Monoclinic Cd2Si2AsP3 from first principles

This crystal was built from CdGeP2 (I-42d) by replacing 25% of the P by As in an ordered pattern, then replacing Ge by Si.

Method
Structure relaxed by HSE06 in our DFT code. Relaxed separately: r2SCAN (our DFT code) and the machine-learned potential PET-MAD-S 1.6.

Computing times, on virtual CPUs of a shared AMD EPYC server
Method | k-points | One run
HSE06 (our DFT code) | 4×4×4 | 89 s on 2 CPUs
r2SCAN (our DFT code) | 7×7×7 | 2.9 min on 1 CPU
mBJ (VASP) | 7×7×7 | not given
mTASK (VASP) | 7×7×7 | not given
DD-r2SCANH (our DFT code) | 4×4×4 | 2.3 min on 2 CPUs
G0W0@HSE06 (VASP) | 3×3×3 | not given
evGW@r2SCAN (VASP) | 2×2×2 | not given
PET-MAD-S 1.6 | n/a | under 1 s on 1 CPU
One run is the wall time to compute the 8-atom cell from scratch, at fixed geometry with those k-points, plus any analysis of its bands, orbitals and charges, which differs between methods. One run of DD-r2SCANH (our DFT code) leaves out the run for its permittivity. Semilocal runs correct the energies, forces and stresses of HSE06 (our DFT code) for a coarse k-mesh, and a single run's time leaves them out.

The formation energy's elemental references include orthorhombic P.

Structure
The crystal is monoclinic (C2). Its primitive cell in extended XYZ format, in Å:
8
Lattice="3.3472 2.8647 5.0493 6.0067 -2.8647 -0.0704 -3.3472 2.8647 -5.0493" pbc="T T T"
As 4.173 1.195 0.587
P 3.034 1.414 -2.976
P -0.504 1.685 -1.902
P 5.311 1.414 4.15
Si 3.661 -0.031 -1.352
Si 1.337 2.833 -2.523
Cd 2.284 2.907 1.266
Cd 0.055 0.042 -0.022

Cd has 1 As at 2.64 and 3 P at 2.56 to 2.58 Å; Si has 1 As at 2.35 and 3 P at 2.26 Å.

Properties
Property | Method and value
Band gap (eV) | HSE06 gives 1.92, r2SCAN gives 1.53
Formation energy (eV/atom) | HSE06 gives −0.257, r2SCAN gives −0.267, PET-MAD-S 1.6 gives −0.258
Volume per atom (Å³) | HSE06 gives 21.89, r2SCAN gives 21.88, PET-MAD-S 1.6 gives 21.88
Bulk modulus (GPa) | PET-MAD-S 1.6 gives 74
Harmonic-mean electron mass (m_e) | r2SCAN gives 0.343
Harmonic-mean hole mass (m_e) | r2SCAN gives 0.26

In HSE06 the gap is direct. evGW@r2SCAN tends to overestimate gaps. The self-consistent evGW@r2SCAN in the program VASP gives a band gap of 1.86 eV.

Stability
At 0 K, HSE06 finds no imaginary vibration at the zone centre.